Relaxed structures: SrZn2AlSi

Films of SrZn2AlSi with (100) faces were cut to different thicknesses. Each has the bulk's composition, and bare surfaces. Indices refer to the conventional cell of the ordered crystal (I4mm). The in-plane lattice was held at the bulk's, and all atoms relaxed.

SrZn2AlSi (I4mm), relaxed in PBEsol:
{"group": "I4mm", "cell": {"a": 4.245, "c": 10.702}, "sites": [["Al", "2a", 0, 0, 0.6193], ["Si", "2a", 0, 0, 0.3853], ["Sr", "2a", 0, 0, 0.9992], ["Zn", "4b", 0, 0.5, 0.2554]]}

SrZn2AlSi (I4mm), relaxed in r2SCAN+D3(BJ):
{"group": "I4mm", "cell": {"a": 4.258, "c": 10.707}, "sites": [["Al", "2a", 0, 0, 0.6194], ["Si", "2a", 0, 0, 0.3856], ["Sr", "2a", 0, 0, 0.9995], ["Zn", "4b", 0, 0.5, 0.255]]}

The (100) surface of SrZn2AlSi (I4mm), 4.2 Å film, relaxed in r2SCAN:
10
Lattice="10.7707 0 0 0 4.29 0 0 0 15.1224" pbc="T T F"
Al 1.24 2.145 6.376
Sr 5.46 2.145 6.452
Zn 2.63 0 6.627
Si 9.518 2.145 6.558
Zn 8.236 0 6.682
Zn 2.851 2.145 8.441
Zn 8.015 2.145 8.495
Si 4.133 0 8.564
Sr 0.075 0 8.671
Al 6.625 0 8.746

The (100) surface of SrZn2AlSi (I4mm), 4.2 Å film, relaxed in PBEsol:
10
Lattice="10.7019 0 0 0 4.2447 0 0 0 15.1224" pbc="T T F"
Al 1.231 2.122 6.348
Sr 5.438 2.122 6.479
Zn 2.637 0 6.598
Si 9.441 2.122 6.552
Zn 8.164 0 6.691
Zn 2.813 2.122 8.432
Zn 7.988 2.122 8.524
Sr 0.087 0 8.643
Si 4.09 0 8.57
Al 6.582 0 8.774

The (100) surface of SrZn2AlSi (I4mm), 4.2 Å film, relaxed in r2SCAN+D3(BJ):
10
Lattice="10.7058 0 0 0 4.2579 0 0 0 15.1224" pbc="T T F"
Al 1.235 2.129 6.358
Sr 5.426 2.129 6.439
Si 9.452 2.129 6.531
Zn 2.631 0 6.629
Zn 8.176 0 6.679
Zn 2.823 2.129 8.444
Zn 7.984 2.129 8.494
Si 4.099 0 8.591
Sr 0.074 0 8.684
Al 6.588 0 8.764

The (100) surface of SrZn2AlSi (I4mm), 6.4 Å film, relaxed in r2SCAN:
15
Lattice="10.7707 0 0 0 4.29 0 0 0 17.2447" pbc="T T F"
Al 1.211 2.145 6.31
Si 9.452 2.145 6.358
Zn 8.309 0 6.451
Sr 5.47 2.145 6.458
Zn 2.606 0 6.701
Si 4.211 0 8.622
Al 6.753 0 8.622
Sr 10.676 0 8.622
Zn 2.667 2.145 8.622
Zn 8.234 2.145 8.622
Zn 2.606 0 10.544
Zn 8.309 0 10.794
Sr 5.47 2.145 10.787
Al 1.211 2.145 10.934
Si 9.452 2.145 10.887

The (100) surface of SrZn2AlSi (I4mm), 6.4 Å film, relaxed in PBEsol:
15
Lattice="10.7019 0 0 0 4.2447 0 0 0 17.2447" pbc="T T F"
Al 1.19 2.122 6.326
Zn 8.227 0 6.448
Si 9.374 2.122 6.369
Sr 5.454 2.122 6.475
Zn 2.607 0 6.71
Si 4.194 0 8.622
Al 6.725 0 8.622
Sr 10.602 0 8.622
Zn 2.661 2.122 8.622
Zn 8.199 2.122 8.622
Zn 2.607 0 10.534
Zn 8.227 0 10.797
Sr 5.454 2.122 10.77
Al 1.19 2.122 10.919
Si 9.374 2.122 10.875

The (100) surface of SrZn2AlSi (I4mm), 6.4 Å film, relaxed in r2SCAN+D3(BJ):
15
Lattice="10.7058 0 0 0 4.2579 0 0 0 17.2447" pbc="T T F"
Al 1.205 2.129 6.301
Sr 5.437 2.129 6.446
Si 9.393 2.129 6.358
Zn 8.245 0 6.465
Zn 2.606 0 6.693
Si 4.183 0 8.622
Al 6.706 0 8.622
Sr 10.622 0 8.622
Zn 2.646 2.129 8.622
Zn 8.187 2.129 8.622
Zn 2.606 0 10.551
Zn 8.245 0 10.78
Sr 5.437 2.129 10.799
Al 1.205 2.129 10.943
Si 9.393 2.129 10.887

The (100) surface of SrZn2AlSi (I4mm), 8.5 Å film, relaxed in r2SCAN:
20
Lattice="10.7707 0 0 0 4.29 0 0 0 19.3671" pbc="T T F"
Al 1.224 2.145 6.322
Sr 5.449 2.145 6.377
Si 9.478 2.145 6.446
Zn 8.302 0 6.486
Zn 2.601 0 6.632
Si 4.18 0 8.511
Al 6.7 0 8.507
Zn 2.697 2.145 8.57
Sr 10.748 0 8.663
Zn 8.175 2.145 8.66
Zn 2.79 0 10.707
Sr 5.362 2.145 10.704
Zn 8.082 0 10.797
Al 1.314 2.145 10.86
Si 9.566 2.145 10.856
Zn 7.986 2.145 12.735
Si 4.092 0 12.921
Zn 2.917 2.145 12.881
Sr 0.064 0 12.99
Al 6.61 0 13.045

The (100) surface of SrZn2AlSi (I4mm), 8.5 Å film, relaxed in PBEsol:
20
Lattice="10.7019 0 0 0 4.2447 0 0 0 19.3671" pbc="T T F"
Al 1.217 2.122 6.335
Sr 5.413 2.122 6.41
Zn 8.227 0 6.502
Si 9.406 2.122 6.469
Zn 2.604 0 6.635
Si 4.152 0 8.53
Al 6.657 0 8.529
Zn 2.683 2.122 8.576
Sr 10.682 0 8.664
Zn 8.134 2.122 8.671
Zn 2.783 0 10.696
Sr 5.331 2.122 10.703
Zn 8.034 0 10.791
Al 1.306 2.122 10.839
Si 9.503 2.122 10.837
Zn 7.955 2.122 12.732
Si 4.055 0 12.898
Zn 2.876 2.122 12.865
Sr 0.062 0 12.957
Al 6.568 0 13.032

The (100) surface of SrZn2AlSi (I4mm), 8.5 Å film, relaxed in r2SCAN+D3(BJ):
20
Lattice="10.7058 0 0 0 4.2579 0 0 0 19.3671" pbc="T T F"
Al 1.222 2.129 6.32
Sr 5.411 2.129 6.373
Si 9.418 2.129 6.445
Zn 8.238 0 6.498
Zn 2.601 0 6.636
Si 4.153 0 8.524
Al 6.655 0 8.515
Zn 2.679 2.129 8.577
Sr 10.688 0 8.661
Zn 8.129 2.129 8.657
Zn 2.777 0 10.71
Sr 5.335 2.129 10.706
Zn 8.032 0 10.79
Si 9.506 2.129 10.843
Al 1.302 2.129 10.852
Zn 7.953 2.129 12.731
Si 4.065 0 12.922
Zn 2.886 2.129 12.869
Sr 0.058 0 12.995
Al 6.575 0 13.048

The (100) surface of SrZn2AlSi (I4mm), 10.6 Å film, relaxed in r2SCAN:
25
Lattice="10.7707 0 0 0 4.29 0 0 0 21.4894" pbc="T T F"
Al 1.219 2.145 6.297
Sr 5.456 2.145 6.401
Si 9.454 2.145 6.394
Zn 8.295 0 6.468
Zn 2.593 0 6.653
Al 6.69 0 8.525
Zn 2.726 2.145 8.516
Si 4.175 0 8.564
Sr 10.737 0 8.602
Zn 8.179 2.145 8.635
Zn 2.749 0 10.745
Zn 8.131 0 10.745
Al 1.329 2.145 10.745
Sr 5.367 2.145 10.745
Si 9.566 2.145 10.745
Si 4.175 0 12.925
Sr 10.737 0 12.887
Zn 8.179 2.145 12.854
Al 6.69 0 12.964
Zn 2.726 2.145 12.974
Zn 2.593 0 14.837
Zn 8.295 0 15.021
Sr 5.456 2.145 15.088
Si 9.454 2.145 15.095
Al 1.219 2.145 15.192

The (100) surface of SrZn2AlSi (I4mm), 10.6 Å film, relaxed in PBEsol:
25
Lattice="10.7019 0 0 0 4.2447 0 0 0 21.4894" pbc="T T F"
Al 1.213 2.122 6.322
Sr 5.406 2.122 6.447
Si 9.385 2.122 6.423
Zn 8.22 0 6.498
Zn 2.598 0 6.667
Zn 2.708 2.122 8.537
Si 4.143 0 8.594
Al 6.647 0 8.553
Sr 10.676 0 8.613
Zn 8.138 2.122 8.649
Zn 2.743 0 10.745
Zn 8.087 0 10.745
Al 1.318 2.122 10.745
Sr 5.334 2.122 10.745
Si 9.507 2.122 10.745
Zn 8.138 2.122 12.84
Si 4.143 0 12.896
Al 6.647 0 12.936
Sr 10.676 0 12.877
Zn 2.708 2.122 12.952
Zn 2.598 0 14.822
Zn 8.22 0 14.991
Sr 5.406 2.122 15.042
Si 9.385 2.122 15.066
Al 1.213 2.122 15.168

The (100) surface of SrZn2AlSi (I4mm), 10.6 Å film, relaxed in r2SCAN+D3(BJ):
25
Lattice="10.7058 0 0 0 4.2579 0 0 0 21.4894" pbc="T T F"
Al 1.218 2.129 6.303
Sr 5.416 2.129 6.405
Si 9.396 2.129 6.405
Zn 8.233 0 6.489
Zn 2.593 0 6.66
Al 6.646 0 8.539
Zn 2.706 2.129 8.531
Si 4.148 0 8.578
Sr 10.679 0 8.608
Zn 8.131 2.129 8.643
Zn 2.734 0 10.745
Zn 8.082 0 10.745
Al 1.317 2.129 10.745
Sr 5.338 2.129 10.745
Si 9.508 2.129 10.745
Zn 8.131 2.129 12.846
Si 4.148 0 12.911
Sr 10.679 0 12.881
Al 6.646 0 12.951
Zn 2.706 2.129 12.959
Zn 2.593 0 14.829
Zn 8.233 0 15
Sr 5.416 2.129 15.084
Si 9.396 2.129 15.084
Al 1.218 2.129 15.187
